Relaxed structures: MgSiN2

A uniaxial stress strained MgSiN2 along [110]. Positive strain is tensile. Indices refer to the conventional cell of the ordered crystal (I-42d). The atoms and the rest of the lattice relaxed, so that the only stress is the imposed one.

MgSiN2 (I-42d), +1% uniaxial strain along [110], relaxed in PBEsol (VASP):
{"group": "Fdd2", "cell": {"a": 6.528, "b": 6.583, "c": 7.919}, "sites": [["Mg", "8a", 0, 0, 0.999], ["N", "16b", 0.0308, 0.2814, 0.8755], ["Si", "8a", 0, 0, 0.4999]]}

MgSiN2 (I-42d), +2% uniaxial strain along [110], relaxed in PBEsol (VASP):
{"group": "Fdd2", "cell": {"a": 6.539, "b": 6.648, "c": 7.841}, "sites": [["Mg", "8a", 0, 0, 0.9981], ["N", "16b", 0.0308, 0.2818, 0.876], ["Si", "8a", 0, 0, 0.4999]]}

MgSiN2 (I-42d), +3% uniaxial strain along [110], relaxed in PBEsol (VASP):
{"group": "Fdd2", "cell": {"a": 6.55, "b": 6.713, "c": 7.762}, "sites": [["Mg", "8a", 0, 0, 0.997], ["N", "16b", 0.0307, 0.2821, 0.8766], ["Si", "8a", 0, 0, 0.4998]]}

MgSiN2 (I-42d), +3% uniaxial strain along [110], other dimensions held, relaxed in PBEsol (VASP):
{"group": "Fdd2", "cell": {"a": 6.517, "b": 6.713, "c": 7.994}, "sites": [["Mg", "8a", 0, 0, 0.9971], ["N", "16b", 0.0312, 0.283, 0.8766], ["Si", "8a", 0, 0, 0.4998]]}
